Relaxed structures: KLiMgTe2

In KLiMgTe2, every Mg atom was replaced by Zn, Cd or Hg. Each began in the structure of KLiMgTe2, and the atoms and the lattice relaxed within its symmetry.

KLiMgTe2 (I-4m2), relaxed in WC (Quantum ESPRESSO):
{"group": "I-4m2", "cell": {"a": 4.51, "c": 14.869}, "sites": [["K", "2a", 0, 0, 0], ["Li", "2c", 0, 0.5, 0.25], ["Mg", "2d", 0, 0.5, 0.75], ["Te", "4e", 0, 0, 0.3619]]}

KLiMgTe2 (I-4m2), relaxed in N12-SX (VASP):
{"group": "I-4m2", "cell": {"a": 4.498, "c": 15.08}, "sites": [["K", "2a", 0, 0, 0], ["Li", "2c", 0, 0.5, 0.25], ["Mg", "2d", 0, 0.5, 0.75], ["Te", "4e", 0, 0, 0.36]]}

KLiMgTe2 (I-4m2), relaxed in HSE06 (VASP):
{"group": "I-4m2", "cell": {"a": 4.536, "c": 15.118}, "sites": [["K", "2a", 0, 0, 0], ["Li", "2c", 0, 0.5, 0.25], ["Mg", "2d", 0, 0.5, 0.75], ["Te", "4e", 0, 0, 0.3586]]}

KLiZnTe2 (I-4m2), relaxed in N12-SX (VASP):
{"group": "I-4m2", "cell": {"a": 4.361, "c": 14.953}, "sites": [["K", "2a", 0, 0, 0], ["Li", "2c", 0, 0.5, 0.25], ["Te", "4e", 0, 0, 0.358], ["Zn", "2d", 0, 0.5, 0.75]]}

KLiZnTe2 (I-4m2), relaxed in HSE06 (VASP):
{"group": "I-4m2", "cell": {"a": 4.396, "c": 15.002}, "sites": [["K", "2a", 0, 0, 0], ["Li", "2c", 0, 0.5, 0.25], ["Te", "4e", 0, 0, 0.3573], ["Zn", "2d", 0, 0.5, 0.75]]}

KLiCdTe2 (I-4m2), relaxed in WC (Quantum ESPRESSO):
{"group": "I-4m2", "cell": {"a": 4.498, "c": 14.92}, "sites": [["Cd", "2d", 0, 0.5, 0.75], ["K", "2a", 0, 0, 0], ["Li", "2c", 0, 0.5, 0.25], ["Te", "4e", 0, 0, 0.3664]]}

KLiCdTe2 (I-4m2), relaxed in r2SCAN (VASP):
{"group": "I-4m2", "cell": {"a": 4.552, "c": 15.223}, "sites": [["Cd", "2d", 0, 0.5, 0.75], ["K", "2a", 0, 0, 0], ["Li", "2c", 0, 0.5, 0.25], ["Te", "4e", 0, 0, 0.3634]]}

KLiCdTe2 (I-4m2), relaxed in N12-SX (VASP):
{"group": "I-4m2", "cell": {"a": 4.523, "c": 15.237}, "sites": [["Cd", "2d", 0, 0.5, 0.75], ["K", "2a", 0, 0, 0], ["Li", "2c", 0, 0.5, 0.25], ["Te", "4e", 0, 0, 0.3634]]}

KLiCdTe2 (I-4m2), relaxed in HSE06 (VASP):
{"group": "I-4m2", "cell": {"a": 4.558, "c": 15.261}, "sites": [["Cd", "2d", 0, 0.5, 0.75], ["K", "2a", 0, 0, 0], ["Li", "2c", 0, 0.5, 0.25], ["Te", "4e", 0, 0, 0.3625]]}

KLiHgTe2 (I-4m2), relaxed in WC (Quantum ESPRESSO):
{"group": "I-4m2", "cell": {"a": 4.51, "c": 14.863}, "sites": [["Hg", "2d", 0, 0.5, 0.75], ["K", "2a", 0, 0, 0], ["Li", "2c", 0, 0.5, 0.25], ["Te", "4e", 0, 0, 0.3689]]}

KLiHgTe2 (I-4m2), relaxed in r2SCAN (VASP):
{"group": "I-4m2", "cell": {"a": 4.542, "c": 15.181}, "sites": [["Hg", "2d", 0, 0.5, 0.75], ["K", "2a", 0, 0, 0], ["Li", "2c", 0, 0.5, 0.25], ["Te", "4e", 0, 0, 0.3659]]}

KLiHgTe2 (I-4m2), relaxed in N12-SX (VASP):
{"group": "I-4m2", "cell": {"a": 4.518, "c": 15.205}, "sites": [["Hg", "2d", 0, 0.5, 0.75], ["K", "2a", 0, 0, 0], ["Li", "2c", 0, 0.5, 0.25], ["Te", "4e", 0, 0, 0.3653]]}

KLiHgTe2 (I-4m2), relaxed in HSE06 (VASP):
{"group": "I-4m2", "cell": {"a": 4.546, "c": 15.223}, "sites": [["Hg", "2d", 0, 0.5, 0.75], ["K", "2a", 0, 0, 0], ["Li", "2c", 0, 0.5, 0.25], ["Te", "4e", 0, 0, 0.3644]]}

KLiCdTe2 (I-4m2), held on the lattice of KLiMgTe2, relaxed in PBEsol (VASP):
{"group": "I-4m2", "cell": {"a": 4.499, "c": 14.853}, "sites": [["Cd", "2d", 0, 0.5, 0.75], ["K", "2a", 0, 0, 0], ["Li", "2c", 0, 0.5, 0.25], ["Te", "4e", 0, 0, 0.3662]]}

KLiCdTe2 (I-4m2), held on the lattice of KLiMgTe2, relaxed in WC (Quantum ESPRESSO):
{"group": "I-4m2", "cell": {"a": 4.51, "c": 14.869}, "sites": [["Cd", "2d", 0, 0.5, 0.75], ["K", "2a", 0, 0, 0], ["Li", "2c", 0, 0.5, 0.25], ["Te", "4e", 0, 0, 0.3664]]}

KLiCdTe2 (I-4m2), held on the lattice of KLiMgTe2, relaxed in r2SCAN (VASP):
{"group": "I-4m2", "cell": {"a": 4.539, "c": 15.063}, "sites": [["Cd", "2d", 0, 0.5, 0.75], ["K", "2a", 0, 0, 0], ["Li", "2c", 0, 0.5, 0.25], ["Te", "4e", 0, 0, 0.3644]]}

KLiCdTe2 (I-4m2), held on the lattice of KLiMgTe2, relaxed in N12-SX (VASP):
{"group": "I-4m2", "cell": {"a": 4.498, "c": 15.079}, "sites": [["Cd", "2d", 0, 0.5, 0.75], ["K", "2a", 0, 0, 0], ["Li", "2c", 0, 0.5, 0.25], ["Te", "4e", 0, 0, 0.3647]]}

KLiCdTe2 (I-4m2), held on the lattice of KLiMgTe2, relaxed in HSE06 (VASP):
{"group": "I-4m2", "cell": {"a": 4.536, "c": 15.123}, "sites": [["Cd", "2d", 0, 0.5, 0.75], ["K", "2a", 0, 0, 0], ["Li", "2c", 0, 0.5, 0.25], ["Te", "4e", 0, 0, 0.3636]]}
